Relaxed structures: LaNiBi

In LaNiBi, a fraction x of the Ni atoms was replaced by Pt. Every composition used one cell of 12 atoms with 4 of these sites, and the atoms and the lattice relaxed.

LaNiBi (F-43m), relaxed in LDA (VASP):
{"group": "F-43m", "cell": {"a": 6.58}, "sites": [["Bi", "4b", 0, 0, 0.5], ["La", "4a", 0, 0, 0], ["Ni", "4c", 0.25, 0.25, 0.25]]}

La4Ni3PtBi4 (P-43m), relaxed in PBEsol (our DFT code):
{"group": "P-43m", "cell": {"a": 6.694}, "sites": [["Bi", "4e", 0.2467, 0.2467, 0.7533], ["La", "4e", 0.2467, 0.2467, 0.2467], ["Ni", "3d", 0, 0, 0.5], ["Pt", "1b", 0.5, 0.5, 0.5]]}

La4Ni3PtBi4 (P-43m), relaxed in HISS+SOC (our DFT code):
{"group": "P-43m", "cell": {"a": 6.741}, "sites": [["Bi", "4e", 0.2481, 0.2481, 0.7519], ["La", "4e", 0.2463, 0.2463, 0.2463], ["Ni", "3d", 0, 0, 0.5], ["Pt", "1b", 0.5, 0.5, 0.5]]}

La2NiPtBi2 (P-4m2), relaxed in r2SCAN (our DFT code):
{"group": "P-4m2", "cell": {"a": 4.823, "c": 6.849}, "sites": [["Bi", "2g", 0, 0.5, 0.7421], ["La", "2g", 0, 0.5, 0.2548], ["Ni", "1c", 0.5, 0.5, 0.5], ["Pt", "1a", 0, 0, 0]]}

La2NiPtBi2 (P-4m2), relaxed in PBEsol (our DFT code):
{"group": "P-4m2", "cell": {"a": 4.77, "c": 6.775}, "sites": [["Bi", "2g", 0, 0.5, 0.7428], ["La", "2g", 0, 0.5, 0.2561], ["Ni", "1c", 0.5, 0.5, 0.5], ["Pt", "1a", 0, 0, 0]]}

La2NiPtBi2 (P-4m2), relaxed in LDA (VASP):
{"group": "P-4m2", "cell": {"a": 4.737, "c": 6.73}, "sites": [["Bi", "2g", 0, 0.5, 0.7434], ["La", "2g", 0, 0.5, 0.2574], ["Ni", "1c", 0.5, 0.5, 0.5], ["Pt", "1a", 0, 0, 0]]}

La2NiPtBi2 (P-4m2), relaxed in HISS+SOC (our DFT code):
{"group": "P-4m2", "cell": {"a": 4.802, "c": 6.81}, "sites": [["Bi", "2g", 0, 0.5, 0.7467], ["La", "2g", 0, 0.5, 0.2577], ["Ni", "1c", 0.5, 0.5, 0.5], ["Pt", "1a", 0, 0, 0]]}

La4NiPt3Bi4 (P-43m), relaxed in PBEsol (our DFT code):
{"group": "P-43m", "cell": {"a": 6.813}, "sites": [["Bi", "4e", 0.2464, 0.2464, 0.2464], ["La", "4e", 0.2471, 0.2471, 0.7529], ["Ni", "1a", 0, 0, 0], ["Pt", "3c", 0, 0.5, 0.5]]}

La4NiPt3Bi4 (P-43m), relaxed in HISS+SOC (our DFT code):
{"group": "P-43m", "cell": {"a": 6.843}, "sites": [["Bi", "4e", 0.2489, 0.2489, 0.2489], ["La", "4e", 0.2458, 0.2458, 0.7542], ["Ni", "1a", 0, 0, 0], ["Pt", "3c", 0, 0.5, 0.5]]}

LaPtBi (F-43m), relaxed in HISS+SOC (our DFT code):
{"group": "F-43m", "cell": {"a": 6.903}, "sites": [["Bi", "4b", 0, 0, 0.5], ["La", "4a", 0, 0, 0], ["Pt", "4c", 0.25, 0.25, 0.25]]}
